Relaxed structures: KRh2P2

In KRh2P2, every K atom was replaced by Ca or Sr. Each began in the structure of KRh2P2, and the atoms and the lattice relaxed within its symmetry.

KRh2P2 (I4/mmm), relaxed in PBEsol (VASP):
{"group": "I4/mmm", "cell": {"a": 3.879, "c": 12.913}, "sites": [["K", "2a", 0, 0, 0], ["P", "4e", 0, 0, 0.3486], ["Rh", "4d", 0, 0.5, 0.25]]}

KRh2P2 (I4/mmm), relaxed in LDA (GPAW):
{"group": "I4/mmm", "cell": {"a": 3.856, "c": 12.597}, "sites": [["K", "2a", 0, 0, 0], ["P", "4e", 0, 0, 0.3511], ["Rh", "4d", 0, 0.5, 0.25]]}

KRh2P2 (I4/mmm), relaxed in r2SCAN+rVV10 (VASP):
{"group": "I4/mmm", "cell": {"a": 3.892, "c": 12.962}, "sites": [["K", "2a", 0, 0, 0], ["P", "4e", 0, 0, 0.3484], ["Rh", "4d", 0, 0.5, 0.25]]}

CaRh2P2 (I4/mmm), relaxed in LDA (GPAW):
{"group": "I4/mmm", "cell": {"a": 3.96, "c": 9.603}, "sites": [["Ca", "2a", 0, 0, 0], ["P", "4e", 0, 0, 0.3847], ["Rh", "4d", 0, 0.5, 0.25]]}

SrRh2P2 (I4/mmm), relaxed in r2SCAN+rVV10 (VASP):
{"group": "I4/mmm", "cell": {"a": 3.921, "c": 11.878}, "sites": [["P", "4e", 0, 0, 0.3586], ["Rh", "4d", 0, 0.5, 0.25], ["Sr", "2a", 0, 0, 0]]}

CaRh2P2 (I4/mmm), held on the lattice of KRh2P2, relaxed in PBEsol (VASP):
{"group": "I4/mmm", "cell": {"a": 3.879, "c": 12.913}, "sites": [["Ca", "2a", 0, 0, 0], ["P", "4e", 0, 0, 0.3541], ["Rh", "4d", 0, 0.5, 0.25]]}

CaRh2P2 (I4/mmm), held on the lattice of KRh2P2, relaxed in LDA (GPAW):
{"group": "I4/mmm", "cell": {"a": 3.856, "c": 12.597}, "sites": [["Ca", "2a", 0, 0, 0], ["P", "4e", 0, 0, 0.3566], ["Rh", "4d", 0, 0.5, 0.25]]}
